Relaxed structures from a DFT study of Ce on Pb's site in Pb2ZrTiO6 (R3m)

They can include metastable forms and reference structures, such as a clean host or a free molecule. Learned potentials proposed many of the starting structures, and made any amorphous part.

A periodic cell (1 Ce, 36 O, 11 Pb, 6 Ti and 6 Zr atoms, net moment 2 μB), relaxed in DD-RSH-CAM:
60
Lattice="5.7339 -6.621 -4.7477 -2.867 8.2762 -4.7477 5.7339 6.621 4.7477" pbc="T T T"
O 4.187 2.407 -7.627
Pb 2.83 4.866 -7.14
Ti 2.88 1.633 -6.253
O 1.443 5.835 -5.354
O 5.765 -1.686 -5.334
O 4.27 0.841 -5.312
O 2.83 3.293 -5.33
O 4.34 5.739 -5.284
O 7.163 5.75 -5.343
Pb 5.86 3.377 -4.829
Pb 2.905 8.296 -4.694
Zr 5.789 -0.067 -3.9
Zr 2.858 4.981 -3.891
Zr 8.637 4.97 -3.87
O 4.115 -0.653 -2.907
O 5.661 1.696 -2.889
O 1.378 4.025 -2.907
O 4.274 3.959 -2.881
O 7.076 4.085 -2.939
O 8.551 6.708 -2.87
O 1.473 8.971 -2.856
O 4.192 9.084 -2.861
O 7.253 9.081 -2.882
O 7.24 -0.908 -2.826
O 2.873 6.692 -2.845
Ce 3.302 1.747 -2.352
Pb 8.644 1.742 -2.355
Pb 5.785 6.577 -2.361
Pb 0.057 6.659 -2.39
Ti 5.659 3.239 -1.594
Ti 8.58 -1.652 -1.468
Ti 2.858 -1.629 -1.502
Ti 0.082 3.266 -1.514
Ti 2.887 8.275 -1.484
O 2.892 0.041 -0.629
O 7.244 2.419 -0.593
O 10.125 2.421 -0.591
O 1.528 2.474 -0.649
O 5.662 5.028 -0.592
O 1.423 7.459 -0.563
O 7.184 7.452 -0.561
O 2.815 9.938 -0.599
O 4.32 12.443 -0.594
O 8.636 -0.057 -0.525
O 4.281 7.502 -0.55
O 4.336 2.418 -0.417
Pb 11.397 0.022 0.012
Pb 8.561 4.993 0
Pb 5.752 9.865 0.013
Pb 2.94 4.942 0.054
Zr 2.859 1.63 0.886
Zr 8.575 1.683 0.883
Zr 5.733 6.593 0.886
O 8.699 3.456 1.843
O 5.79 8.371 1.844
O 2.867 3.378 1.883
O 4.221 5.712 1.894
O 7.246 5.73 1.857
O 4.376 10.668 1.858
Pb 5.675 3.338 2.346

A periodic cell (1 Ce, 36 O, 11 Pb, 6 Ti and 6 Zr atoms, net moment 2 μB), relaxed in DD-RSH-CAM:
60
Lattice="5.7339 -6.621 -4.7477 -2.867 8.2762 -4.7477 5.7339 6.621 4.7477" pbc="T T T"
O 4.208 2.433 -7.6
Pb 2.877 4.92 -7.099
Ti 2.913 1.625 -6.257
O 1.434 5.815 -5.357
O 5.722 -1.706 -5.313
O 2.787 3.277 -5.318
O 4.323 5.749 -5.313
O 7.17 5.871 -5.305
O 4.197 0.836 -5.234
Pb 5.873 3.22 -4.768
Pb 2.909 -1.581 -4.739
Pb 0.025 3.271 -4.738
Pb 8.571 8.21 -4.741
Pb 2.904 8.281 -4.725
Zr 5.805 -0.036 -3.864
Zr 2.909 4.938 -3.866
Zr 8.624 4.93 -3.836
O 1.604 -0.738 -2.897
O 4.16 -0.73 -2.879
O 0.206 1.742 -2.918
O 5.627 1.712 -2.872
O 1.351 4.082 -2.89
O 7.028 4.084 -2.883
O 2.81 6.659 -2.883
O 8.563 6.725 -2.869
O 1.495 9.029 -2.896
O 7.214 9.042 -2.891
O 4.245 9.112 -2.923
O 7.255 -0.923 -2.846
O 4.241 3.886 -2.842
Ce 2.971 1.577 -2.481
Pb 8.645 1.658 -2.37
Pb 0.199 6.649 -2.402
Pb 5.829 6.708 -2.389
Pb 2.82 11.524 -2.347
Ti 2.866 -1.66 -1.487
Ti 8.609 -1.654 -1.461
Ti 0.056 3.305 -1.498
Ti 5.733 3.299 -1.49
Ti 2.926 8.262 -1.534
O 2.872 0.028 -0.608
O 8.58 -0.008 -0.58
O 4.308 2.426 -0.593
O 10.09 2.414 -0.633
O 1.499 2.494 -0.626
O 7.169 2.469 -0.63
O 5.697 4.92 -0.57
O 7.19 7.421 -0.594
O 4.31 12.47 -0.574
O 1.297 7.474 -0.531
O 4.386 7.48 -0.541
O 2.76 10.067 -0.548
Pb 2.936 4.92 0.036
Zr 2.861 1.632 0.873
Zr 8.617 1.701 0.869
Zr 5.726 6.604 0.872
O 8.639 3.468 1.843
O 2.929 3.397 1.858
O 4.22 5.78 1.896
O 4.37 10.624 1.867

A periodic cell (36 O, 12 Pb, 6 Ti and 6 Zr atoms), relaxed in HSE06:
60
Lattice="5.7339 -6.621 -4.7477 -2.867 8.2762 -4.7477 5.7339 6.621 4.7477" pbc="T T T"
O 4.198 2.448 -7.611
Ti 2.889 1.66 -6.228
O 5.696 -1.662 -5.318
O 4.299 0.845 -5.309
O 2.829 3.302 -5.315
O 1.458 5.825 -5.315
O 4.337 5.753 -5.305
O 7.187 5.811 -5.321
Pb 2.908 -1.618 -4.739
Pb 0.016 3.309 -4.74
Pb 5.744 3.331 -4.749
Zr 5.772 0.003 -3.852
Zr 2.875 4.97 -3.853
Zr 8.609 4.975 -3.862
O 7.244 -0.925 -2.854
O 4.218 -0.841 -2.881
O 5.764 1.75 -2.872
O 4.364 4.044 -2.868
O 1.329 4.127 -2.87
O 7.076 4.098 -2.876
O 2.887 6.714 -2.865
O 8.612 6.715 -2.871
O 1.493 9.019 -2.883
O 7.221 9.022 -2.878
O 4.205 9.072 -2.87
Pb 5.711 -3.293 -2.401
Pb 2.893 1.639 -2.417
Pb 8.629 1.745 -2.412
Pb 0.042 6.638 -2.4
Pb 5.783 6.674 -2.412
Ti 2.862 -1.664 -1.474
Ti 8.587 -1.634 -1.475
Ti 0.02 3.314 -1.478
Ti 5.728 3.317 -1.49
Ti 2.885 8.275 -1.484
O 2.864 -0.004 -0.576
O 8.598 -0.023 -0.555
O 10.069 2.446 -0.568
O 1.448 2.506 -0.569
O 4.337 2.455 -0.563
O 7.176 2.503 -0.574
O 5.688 4.955 -0.572
O 1.455 7.424 -0.572
O 7.187 7.425 -0.569
O 4.307 7.487 -0.56
O 2.83 9.928 -0.58
O 4.34 12.389 -0.554
Pb 5.717 0.026 0.001
Pb 11.414 0.009 0
Pb 2.916 4.944 0.009
Zr 2.852 1.645 0.884
Zr 8.584 1.673 0.886
Zr 5.755 6.611 0.892
O 2.939 3.396 1.861
O 8.667 3.411 1.88
O 7.255 5.722 1.884
O 4.218 5.758 1.876
O 5.789 8.371 1.872
O 4.346 10.645 1.879
Pb 5.662 3.314 2.336

A periodic cell (36 O, 12 Pb, 6 Ti and 6 Zr atoms), relaxed in DD-RSH-CAM:
60
Lattice="5.7339 -6.621 -4.7477 -2.867 8.2762 -4.7477 5.7339 6.621 4.7477" pbc="T T T"
O 4.204 2.441 -7.619
Ti 2.904 1.653 -6.238
O 5.711 -1.655 -5.349
O 4.277 0.828 -5.32
O 2.853 3.304 -5.338
O 1.439 5.799 -5.343
O 4.323 5.785 -5.328
O 7.179 5.797 -5.339
Pb 2.946 -1.614 -4.731
Pb -0.016 3.33 -4.731
Pb 5.731 3.305 -4.72
Pb 2.837 8.279 -4.735
Pb 8.56 8.276 -4.723
Zr 5.805 -0.014 -3.859
Zr 2.876 4.962 -3.862
Zr 8.584 4.972 -3.861
O 4.247 -0.859 -2.906
O 7.276 -0.915 -2.865
O 5.701 1.736 -2.897
O 1.316 4.123 -2.884
O 4.362 4.059 -2.889
O 7.073 4.069 -2.877
O 2.834 6.717 -2.887
O 8.593 6.717 -2.883
O 4.248 9.005 -2.886
O 7.213 9.02 -2.899
O 1.541 9.08 -2.89
Pb 5.69 -3.302 -2.384
Pb 3.032 1.623 -2.403
Pb 8.708 1.694 -2.402
Pb 0.041 6.564 -2.401
Pb 5.755 6.758 -2.406
Ti 2.84 -1.673 -1.484
Ti 8.581 -1.636 -1.495
Ti 0.049 3.292 -1.489
Ti 5.772 3.338 -1.486
Ti 2.869 8.274 -1.486
O 2.909 -0.006 -0.584
O 8.631 -0.016 -0.586
O 1.426 2.498 -0.568
O 4.317 2.482 -0.59
O 7.161 2.49 -0.576
O 10.054 2.471 -0.586
O 5.701 4.941 -0.556
O 1.441 7.45 -0.589
O 7.17 7.445 -0.591
O 4.294 7.46 -0.584
O 2.855 9.924 -0.589
O 4.337 12.417 -0.556
Pb 2.994 4.931 0.003
Zr 2.855 1.629 0.878
Zr 8.58 1.688 0.877
Zr 5.788 6.62 0.888
O 2.951 3.396 1.85
O 8.657 3.418 1.869
O 7.281 5.742 1.873
O 4.244 5.756 1.857
O 5.703 8.382 1.865
O 4.354 10.697 1.854
Pb 5.612 3.298 2.345

A periodic cell (1 Ce, 36 O, 11 Pb, 6 Ti and 6 Zr atoms, charge +2), relaxed in HSE06:
60
Lattice="5.7339 -6.621 -4.7477 -2.867 8.2762 -4.7477 5.7339 6.621 4.7477" pbc="T T T"
O 4.17 2.469 -7.597
Pb 2.841 4.902 -7.123
Ti 2.878 1.647 -6.226
O 5.664 -1.661 -5.308
O 2.788 3.326 -5.328
O 4.35 5.725 -5.273
O 7.175 5.799 -5.339
O 1.438 5.853 -5.337
O 4.188 0.868 -5.208
Pb 2.975 -1.54 -4.812
Pb 5.674 3.308 -4.804
Pb 2.898 8.223 -4.727
Zr 5.896 -0.072 -3.927
Zr 2.854 4.94 -3.852
Zr 8.538 4.981 -3.862
O 1.628 -0.667 -2.852
O 4.198 -0.625 -2.877
O 5.544 1.667 -2.862
O 4.179 3.829 -2.851
O 6.966 4.063 -2.898
O 1.226 4.187 -2.889
O 2.835 6.697 -2.85
O 4.265 9.032 -2.862
O 7.175 9.042 -2.886
O 1.544 9.088 -2.886
O 7.261 -0.938 -2.817
O 8.557 6.718 -2.843
Pb 8.829 1.684 -2.464
Pb 0.031 6.461 -2.489
Pb 5.736 6.911 -2.476
Ce 3.367 1.429 -2.357
Ti 2.818 -1.717 -1.494
Ti 8.575 -1.623 -1.466
Ti 0.095 3.252 -1.509
Ti 5.827 3.372 -1.499
Ti 2.859 8.289 -1.475
O 1.517 2.463 -0.682
O 2.953 0.075 -0.633
O 4.287 2.383 -0.637
O 10.088 2.433 -0.571
O 7.156 2.503 -0.58
O 1.412 7.491 -0.554
O 4.271 7.489 -0.552
O 7.128 7.468 -0.575
O 2.833 9.95 -0.585
O 8.621 -0.028 -0.527
O 5.642 4.904 -0.503
O 4.337 12.464 -0.517
Pb 11.361 0.003 -0.013
Pb 3.048 4.932 -0.026
Pb 5.659 9.95 -0.035
Zr 2.837 1.61 0.905
Zr 8.578 1.739 0.855
Zr 5.787 6.631 0.881
O 2.995 3.39 1.837
O 8.67 3.51 1.858
O 4.235 5.805 1.891
O 5.67 8.415 1.855
O 4.279 10.705 1.881
Pb 5.529 3.244 2.299

A periodic cell (1 Ce, 36 O, 11 Pb, 6 Ti and 6 Zr atoms, net moment 2 μB), relaxed in HSE06:
60
Lattice="5.7339 -6.621 -4.7477 -2.867 8.2762 -4.7477 5.7339 6.621 4.7477" pbc="T T T"
O 4.206 2.444 -7.592
Pb 2.88 4.917 -7.122
Ti 2.912 1.624 -6.249
O 5.716 -1.703 -5.303
O 2.78 3.281 -5.304
O 4.327 5.744 -5.304
O 1.44 5.818 -5.346
O 7.175 5.87 -5.289
O 4.19 0.841 -5.198
Pb 2.904 -1.586 -4.756
Pb 5.877 3.219 -4.788
Pb 0.028 3.273 -4.766
Pb 8.569 8.215 -4.759
Zr 5.801 -0.035 -3.87
Zr 2.915 4.937 -3.87
Zr 8.624 4.93 -3.846
O 4.158 -0.726 -2.87
O 0.22 1.745 -2.912
O 5.621 1.713 -2.863
O 1.346 4.089 -2.888
O 7.03 4.09 -2.88
O 2.81 6.663 -2.875
O 8.559 6.721 -2.859
O 1.497 9.025 -2.893
O 7.209 9.037 -2.882
O 4.236 9.115 -2.916
O 7.249 -0.924 -2.841
O 4.245 3.9 -2.829
Ce 2.97 1.572 -2.497
Pb 8.646 1.659 -2.399
Pb 0.214 6.641 -2.429
Pb 5.834 6.715 -2.413
Pb 2.822 11.517 -2.371
Ti 2.868 -1.662 -1.485
Ti 8.612 -1.655 -1.46
Ti 0.055 3.302 -1.501
Ti 5.73 3.301 -1.491
Ti 2.925 8.262 -1.541
O 2.866 0.035 -0.602
O 8.581 -0.006 -0.568
O 4.307 2.42 -0.58
O 10.093 2.402 -0.626
O 1.511 2.495 -0.625
O 7.174 2.466 -0.623
O 5.693 4.926 -0.557
O 7.184 7.416 -0.579
O 2.753 10.052 -0.554
O 4.312 12.466 -0.56
O 1.308 7.482 -0.532
O 4.366 7.489 -0.534
Pb 5.771 0.01 -0.009
Pb 2.939 4.926 0.013
Zr 2.863 1.635 0.869
Zr 8.616 1.696 0.863
Zr 5.728 6.605 0.872
O 8.65 3.463 1.846
O 2.934 3.399 1.866
O 4.219 5.788 1.906
O 7.33 5.865 1.858
O 4.364 10.614 1.87

A periodic cell (1 Ce, 36 O, 11 Pb, 6 Ti and 6 Zr atoms, charge +2), relaxed in DD-RSH-CAM:
60
Lattice="5.7339 -6.621 -4.7477 -2.867 8.2762 -4.7477 5.7339 6.621 4.7477" pbc="T T T"
O 4.162 2.47 -7.61
Pb 2.834 4.905 -7.1
Ti 2.879 1.651 -6.236
O 5.692 -1.667 -5.317
O 2.796 3.322 -5.335
O 4.347 5.735 -5.277
O 1.431 5.846 -5.348
O 7.171 5.804 -5.341
O 4.195 0.866 -5.242
Pb 2.963 -1.53 -4.791
Pb 5.685 3.308 -4.782
Pb 2.891 8.22 -4.706
Zr 5.899 -0.069 -3.918
Zr 8.542 4.984 -3.853
Zr 2.853 4.934 -3.849
O 1.62 -0.673 -2.856
O 4.183 -0.598 -2.888
O 5.543 1.67 -2.87
O 4.171 3.816 -2.857
O 6.963 4.07 -2.893
O 1.237 4.168 -2.898
O 2.834 6.691 -2.855
O 8.543 6.725 -2.854
O 4.251 9.038 -2.869
O 7.165 9.046 -2.891
O 1.528 9.068 -2.885
O 7.268 -0.948 -2.826
Pb 0.035 6.466 -2.455
Pb 5.738 6.913 -2.451
Pb 8.83 1.675 -2.436
Ce 3.373 1.434 -2.338
Ti 2.816 -1.716 -1.496
Ti 8.571 -1.628 -1.467
Ti 0.1 3.247 -1.511
Ti 5.832 3.376 -1.493
Ti 2.856 8.288 -1.477
O 1.527 2.456 -0.709
O 2.953 0.074 -0.645
O 4.299 2.369 -0.646
O 10.095 2.437 -0.578
O 7.166 2.519 -0.58
O 1.42 7.474 -0.558
O 4.273 7.5 -0.568
O 7.141 7.47 -0.573
O 2.813 9.946 -0.59
O 8.619 -0.024 -0.54
O 5.653 4.91 -0.515
O 4.332 12.453 -0.538
Pb 11.353 0.001 0
Pb 3.054 4.922 -0.001
Pb 5.659 9.962 -0.011
Zr 2.835 1.607 0.909
Zr 8.569 1.744 0.859
Zr 5.785 6.64 0.882
O 2.994 3.383 1.838
O 8.673 3.516 1.856
O 4.232 5.806 1.881
O 5.673 8.417 1.85
O 4.287 10.712 1.868
Pb 5.535 3.251 2.327

A periodic cell (1 Ce, 36 O, 11 Pb, 6 Ti and 6 Zr atoms, net moment 2 μB), relaxed in DD-RSH-CAM:
60
Lattice="5.7339 -6.621 -4.7477 -2.867 8.2762 -4.7477 5.7339 6.621 4.7477" pbc="T T T"
O 4.169 2.46 -7.614
Pb 2.866 4.92 -7.116
Ti 2.901 1.651 -6.261
O 1.468 5.85 -5.357
O 5.677 -1.674 -5.321
O 4.288 0.869 -5.301
O 2.784 3.274 -5.311
O 4.367 5.703 -5.296
O 7.21 5.804 -5.347
Pb 2.908 -1.625 -4.746
Pb 0.026 3.293 -4.746
Pb 5.731 3.326 -4.745
Pb 8.551 8.27 -4.738
Zr 5.804 -0.031 -3.87
Zr 2.858 5.022 -3.864
Zr 8.626 4.953 -3.874
O 4.134 -0.667 -2.903
O 5.662 1.713 -2.902
O 0.289 1.757 -2.907
O 4.171 3.869 -2.9
O 7.087 4.094 -2.942
O 1.31 4.173 -2.881
O 8.635 6.689 -2.877
O 1.496 8.994 -2.874
O 7.225 8.989 -2.874
O 4.214 9.084 -2.857
O 7.228 -0.941 -2.817
O 2.921 6.713 -2.825
Ce 2.968 1.614 -2.47
Pb 0.065 6.629 -2.388
Pb 5.801 6.702 -2.376
Pb 8.604 1.752 -2.348
Ti 2.851 -1.664 -1.485
Ti 8.599 -1.644 -1.462
Ti 0.055 3.294 -1.497
Ti 5.718 3.335 -1.544
Ti 2.895 8.276 -1.484
O 2.79 -0.021 -0.596
O 4.24 2.294 -0.568
O 7.272 2.395 -0.557
O 10.135 2.384 -0.605
O 1.485 2.525 -0.607
O 5.646 5.018 -0.564
O 1.458 7.422 -0.567
O 7.226 7.405 -0.566
O 2.816 9.936 -0.618
O 4.351 12.368 -0.596
O 8.615 -0.069 -0.524
O 4.333 7.549 -0.54
Pb 5.746 0.134 0
Pb 2.963 4.917 0.032
Zr 2.87 1.632 0.872
Zr 8.591 1.682 0.891
Zr 5.739 6.598 0.884
O 8.731 3.451 1.843
O 4.351 10.576 1.85
O 2.959 3.389 1.858
O 4.219 5.778 1.892
O 7.284 5.777 1.863
Pb 5.644 3.292 2.351
